Relaxed structures: WSi2

Superlattices of WSi2 and WGe2 were built with (110) interfaces. Each has n planes of Si and then n of Ge, and n was varied. Each stands free: its atoms and lattice relaxed, so the two kinds of layer share one in-plane lattice. The two pure crystals are given unstrained, in the same structure.

WSiGe (Cmmm), 1 + 1 superlattice, relaxed in LDA:
{"group": "Cmmm", "cell": {"a": 4.579, "b": 7.95, "c": 4.574}, "sites": [["Ge", "4i", 0, 0.3339, 0], ["Si", "4j", 0, 0.1616, 0.5], ["W", "2a", 0, 0, 0], ["W", "2c", 0, 0.5, 0.5]]}

WGe2 (I4/mmm), relaxed in LDA:
{"group": "I4/mmm", "cell": {"a": 3.283, "c": 8.133}, "sites": [["Ge", "4e", 0, 0, 0.3373], ["W", "2a", 0, 0, 0]]}
